AuVO3 (Cm)

This crystal was built from CuVO3 (Cm) by replacing Cu by Au.

Method
The geometry is from PBEsol (our DFT code, 420 eV cutoff) under symmetry constraints. Single-point runs followed with the hybrid HSE06 (our DFT code). Values from the machine-learned potential PET-OMAD-S and r2SCAN (our DFT code) follow a separate relaxation.

Computing times, on virtual CPUs of a shared AMD EPYC server
Method | k-points | One run
PBEsol (our DFT code) | 8×6×8 | 43 s on 1 CPU
r2SCAN (our DFT code) | 8×6×8 | 28 s on 1 CPU
B3PW91 (VASP) | 4×3×4 | not given
HSE06 (our DFT code) | 4×3×4 | 36 s on 1 CPU
PET-OMAD-S | n/a | under 1 s on 1 CPU
One run is the wall time to compute the 5-atom cell from scratch, at fixed geometry with those k-points, plus any analysis of its bands, orbitals and charges, which differs between methods.

An atom moved by 1.0 Å as the cell relaxed, so its bonds may not be those that it was built with. The cell's proportions changed by 68% as it relaxed.

Properties
Band gap (eV): PBEsol gives 1.26, HSE06 gives 2.17, r2SCAN gives 1.40
Formation energy (eV/atom): PBEsol gives −1.525, r2SCAN gives −1.648
Volume per atom (Å³): PBEsol gives 15.79, PET-OMAD-S gives 15.77, r2SCAN gives 15.83
Mean static permittivity: PBEsol gives 11.0, r2SCAN gives 8.9
Bulk modulus (GPa): PBEsol gives 81, PET-OMAD-S gives 85, r2SCAN gives 68
Harmonic-mean electron mass (m_e): PBEsol gives 1.175, r2SCAN gives 0.924

In PBEsol the gap is indirect; the valence edge is mainly O p and Au d; the conduction edge is mainly V d.

Stability
At 0 K, PBEsol finds no imaginary vibration at the zone centre, though PET-OMAD-S finds it unstable, with imaginary vibration in a supercell of 20 atoms (down to 84i cm⁻¹).

Structure
data_AuVO3
_symmetry_space_group_name_H-M 'Cm'
_symmetry_Int_Tables_number 8
_cell_length_a 12.344
_cell_length_b 3.491
_cell_length_c 3.7
_cell_angle_alpha 90
_cell_angle_beta 97.82
_cell_angle_gamma 90
loop_
_atom_site_label
_atom_site_fract_x
_atom_site_fract_y
_atom_site_fract_z
O1 0.7958 0 0.8385
O2 0.6359 0 0.2909
O3 0.111 0 0.7981
V1 0.6607 0 0.7396
Au1 0.9513 0 0.8078

V has 5 O at 1.65 to 2.10 Å.